Crystal record: Nb4RuMo3 (P4/mmm)

Nb4RuMo3 was built from Nb4WMo3 (P4/mmm) by replacing W by Ru.

The geometry is from r2SCAN (500 eV cutoff) under symmetry constraints. Values from PBEsol follow a separate relaxation.

Computing times, on virtual CPUs of a shared AMD EPYC server
Method | k-points | One run
r2SCAN | 11×11×3 | 31 s on 1 CPU
PBEsol | 11×11×3 | 28 s on 1 CPU
r2SCAN+SOC | 11×11×3 | 69 s on 1 CPU
HSE06 | 9×9×3 | 28 s on 6 CPUs
HISS | 9×9×3 | 32 s on 6 CPUs
One run is the wall time to compute the 8-atom cell from scratch, at fixed geometry with those k-points, plus any analysis of its bands, orbitals and charges, which differs between methods.

The resistivity is only the part that phonons cause in a perfect, ordered crystal, by the Boltzmann equation with harmonic phonons and no thermal expansion. In tests, half of 74 compounds measured 1.1 to 2 times r2SCAN's value, or 1.2 to 2.1 times PBEsol's, in part from their defects. A quarter measured more, carbides often several times as much, and a few about a third less than was computed. The mean over directions is the inverse of the mean conductivity, and is near a polycrystal's value.

data_Nb4RuMo3
_symmetry_space_group_name_H-M 'P4/mmm'
_symmetry_Int_Tables_number 123
_cell_length_a 3.205
_cell_length_b 3.205
_cell_length_c 12.837
_cell_angle_alpha 90
_cell_angle_beta 90
_cell_angle_gamma 90
loop_
_atom_site_label
_atom_site_fract_x
_atom_site_fract_y
_atom_site_fract_z
Nb1 0 0 0.1248
Nb2 0 0 0.3736
Mo1 0.5 0.5 0.5
Mo2 0.5 0.5 0.2477
Ru1 0.5 0.5 0

Method | Formation energy (eV/atom) | Volume per atom (Å³) | Resistivity from phonons at 300 K (mean over directions), in μΩ cm | Bulk modulus (GPa)
r2SCAN | −0.196 | 16.48 | 10.4 | n/a
PBEsol | −0.168 | 16.12 | 10.5 | 238

It has no band gap in r2SCAN, and the states at the Fermi level are mainly Mo d and Nb d. It has none in HSE06 or HISS either. The machine-learned potential PET-MAD-S 1.6 disagrees on the bulk modulus, giving 165 GPa.

At 0 K, r2SCAN finds no imaginary vibration in a supercell of 256 atoms.